Magnetic moments of Ho3Co8Sn4 (P63mc)

The starting structure is Materials Project mp-1212440.

VASP relaxed the atoms and the lattice in PBE, with PBE PAW potentials (Co, Sn_d, Ho_3), a 520 eV cutoff, Gaussian smearing of 0.1 eV and 4×4×4 k-points along the computed cell's own vectors. The spins are collinear and spin–orbit coupling is left out, so no moment has an orbital part. An atom's moment is the part within a sphere round it, so the atoms' moments needn't add up to the cell's. In a test, such moments on V to Ni lay typically 0.2 to 0.4 μB from measured ordered moments.

Computing times, on virtual CPUs of a shared server
Method | k-points | Work | Runs | Total CPU time
PBE (VASP) | 4×4×4 | 1 cell of 30 atoms, relaxed | 4 | 13 h
A total includes any relaxation, mostly from another method's geometry, and further runs for band edges, spin states, other properties or references, whose cells and meshes can differ.

The 4f electrons of Ho are frozen in the core, as in Ho³⁺, so no computed moment includes theirs. By Hund's rules the free ion has 10 μB, from spin and orbit together, and a crystal's field can lower that. The PBE formation energy is against the pure elements, each relaxed by the same method, and has no fitted corrections. In a test on known compounds, such values lay typically 0.05 eV per atom from measured enthalpies, and over 0.18 in one case of ten. It doesn't show whether the crystal is stable against other compounds.

Net spin moment of the 30-atom cell, without the 4f electrons of Ho: PBE gives 14.39 μB
Formation energy: PBE gives −0.301 eV/atom
Volume: PBE gives 16.90 Å³ per atom

In PBE the state given has antiparallel spins that don't cancel, and no gap or one of under 0.1 eV. Its spins started with sizes of 2.5 μB on Co. The crystal was first relaxed from a start with parallel spins, and two other patterns of signs were then tried at that geometry. Both ended with much the same moments as the first. An order that wasn't tried may lie lower. The relaxation kept the symmetry of the atoms and their starting spins. Any distortions of under 0.02 Å were then averaged out.

The crystal is hexagonal (P63mc). Its 30-atom cell in extended XYZ format, in Å:
30
Lattice="8.8815 0 0 -4.4407 7.6916 0 0 0 7.4225" pbc="T T T"
Co 0 5.128 3.213
Co 4.441 2.564 6.925
Co 7.575 0.754 1.774
Co 4.441 6.183 1.774
Co -3.134 6.937 5.485
Co 1.306 0.754 1.774
Co 0 1.508 5.485
Co 3.134 6.937 5.485
Co -2.317 6.465 0.345
Co 0 2.452 0.345
Co 6.758 1.226 4.056
Co 2.317 6.465 0.345
Co 4.441 5.239 4.056
Co 2.124 1.226 4.056
Co 0 0 7.377
Co 0 0 3.666
Sn 0 5.128 0.381
Sn 4.441 2.564 4.092
Sn -2.155 6.372 3.105
Sn 0 2.639 3.105
Sn 6.596 1.32 6.816
Sn 2.155 6.372 3.105
Sn 4.441 5.052 6.816
Sn 2.286 1.32 6.816
Ho 2.62 3.615 1.597
Ho 4.441 0.462 1.597
Ho 1.82 4.077 5.308
Ho 6.261 3.615 1.597
Ho 0 7.23 5.308
Ho -1.82 4.077 5.308

Spin moments in μB, without the 4f electrons of Ho, in the same order of atoms:
PBE: −0.33 −0.33 1.23 1.23 1.23 1.23 1.23 1.23 1.02 1.02 1.02 1.02 1.02 1.02 1.34 1.34 −0.02 −0.02 −0.02 −0.02 −0.02 −0.02 −0.02 −0.02 −0.10 −0.10 −0.10 −0.10 −0.10 −0.10